Crystal record: CuFePt2F12 (P-1)

The starting structure is that of PdPtF6 (R-3), with Pd replaced by equal parts of Cu and Fe in one ordered arrangement.

Method
The geometry is from PBE (our DFT code, 420 eV cutoff) under symmetry constraints. Values from the machine-learned potential PET-OMat-S follow a separate relaxation.

Computing times, on virtual CPUs of a shared Intel Xeon (Granite Rapids) server
Method | k-points | One run
PBE (our DFT code) | 7×7×4 | 90 s on 16 CPUs
r2SCAN (our DFT code) | 7×7×4 | 5.1 min on 8 CPUs
HSEsol (our DFT code) | 3×3×2 | 21 min on 4 CPUs
PET-OMat-S | n/a | under 1 s on 1 CPU
One run is the wall time to compute the 16-atom cell from scratch, at fixed geometry with those k-points, plus any analysis of its bands, orbitals and charges, which differs between methods.

Spin-orbit coupling is left out of the properties listed below, though the crystal holds Pt. The spins were started parallel, and another order may lie lower.

Properties
Property | Method and value
Band gap (eV) | PBE gives 0.02
Formation energy (eV/atom) | PBE gives −1.547
Spin moment per atom (μB) | PBE gives 0.31
Volume per atom (Å³) | PBE gives 13.81, PET-OMat-S gives 13.53
Bulk modulus (GPa) | PET-OMat-S gives 28

The PBE gap is so narrow that the bands may be crossed or inverted. Local-orbital PBEsol in the program SIESTA disagrees on the volume per atom, giving 12.23 Å³.

Stability
At 0 K, PET-OMat-S finds no imaginary vibration in a supercell of 64 atoms.

Structure
The crystal is triclinic (P-1). Its primitive cell in extended XYZ format, in Å:
16
Lattice="5.2528 -0.0013 0.0004 -2.6276 4.8644 -0.0985 0.0013 -2.6682 8.6996" pbc="T T T"
F -1.009 1.166 8.085
F 1.638 1.476 7.05
F 0.625 -1.131 7.62
F 3.671 -0.594 5.962
F 0.985 -0.29 4.965
F -0.597 1.953 5.421
F 1.642 2.485 3.637
F -1.044 2.789 2.64
F 3.223 0.242 3.18
F 0.988 0.719 1.552
F 3.636 1.029 0.516
F 2.002 3.326 0.982
Fe 0 0 0
Cu 2.627 -1.335 4.35
Pt 0.002 0.43 6.503
Pt 2.624 1.765 2.099